ZrPdNiAl (F-43m)

This crystal was derived from ZrPdNiSn (F-43m) by replacing Sn by Al.

r2SCAN: meta-GGA DFT (our DFT code), gave the structure
HSE06: hybrid DFT (our DFT code), relaxed for itself
PBEsol: plane-wave DFT (our DFT code), relaxed for itself
SevenNet-0: machine-learned potential, relaxed for itself

Computing times, on virtual CPUs of a shared AMD EPYC server
Method | k-points | One run
r2SCAN (our DFT code) | 11×11×11 | 30 s on 1 CPU
r2SCAN (VASP) | 11×11×11 | not given
PBEsol (our DFT code) | 11×11×11 | 19 s on 1 CPU
mBEEF (VASP) | 11×11×11 | not given
r2SCAN+rVV10 (our DFT code) | 11×11×11 | 76 s on 1 CPU
HSE06 (our DFT code) | 9×9×9 | 42 s on 4 CPUs
HSEsol (our DFT code) | 9×9×9 | 47 s on 4 CPUs
SevenNet-0 | n/a | under 1 s on 1 CPU
PBEsol+DMFT (w2dynamics) | 16×16×16 | not given
One run is the wall time to compute the 4-atom cell from scratch, at fixed geometry with those k-points, plus any analysis of its bands, orbitals and charges, which differs between methods. DMFT's k-points and times are for primitive cells, which can have fewer atoms, and one run covers its bands and all the iterations of its loop.

The properties listed below are for a state with no moment on Ni. The Fermi velocity is from interpolated bands, which at times puts it 10 to 20% too low. HSE06 tends to make a metal's bands too wide and its moments too large, so a GGA is often nearer to measurement. The density of states is a broadened average over interpolated bands, and can be 20% or more from the value at the Fermi level itself.

The crystal is cubic (F-43m). Its primitive cell in POSCAR format:
ZrPdNiAl
1.0
0 3.135 3.135
3.135 0 3.135
3.135 3.135 0
Ni Zr Pd Al
1 1 1 1
Direct
0.75 0.75 0.75
0 0 0
0.25 0.25 0.25
0.5 0.5 0.5

At 0 K, HSE06 finds it unstable against strain, though the hybrid HSEsol in our DFT code finds no imaginary vibration at the zone centre.

Formation energy (eV/atom): r2SCAN gives −0.690, HSE06 gives −0.760, PBEsol gives −0.691, SevenNet-0 gives −0.684
Volume per atom (Å³): r2SCAN gives 15.41, HSE06 gives 15.38, PBEsol gives 15.16, SevenNet-0 gives 15.69
Density of states at E_F (states/eV per atom): r2SCAN gives 0.71, HSE06 gives 0.58, PBEsol gives 0.74
Highest phonon at Γ (cm⁻¹): PBEsol gives 263, SevenNet-0 gives 240
Mean Fermi velocity (10⁵ m/s): r2SCAN gives 3.8, HSE06 gives 4.5, PBEsol gives 3.7

It has no band gap in r2SCAN, and the states at the Fermi level are mainly Zr d and Ni d. It has none in HSE06 or HSEsol either. RPA@r2SCAN in the program VASP has no result, as it didn't converge within the allowed steps. Dynamical mean-field theory (PBEsol+DMFT in w2dynamics; U = 8.5 eV and J = 0.93 eV on Ni d; U = 5.1 eV and J = 0.7 eV on Pd d) describes the paramagnet at 600 K. Such results depend on U and J. The paramagnet is a Fermi liquid. It has a mass enhancement of 1.2 and no large unscreened d moment.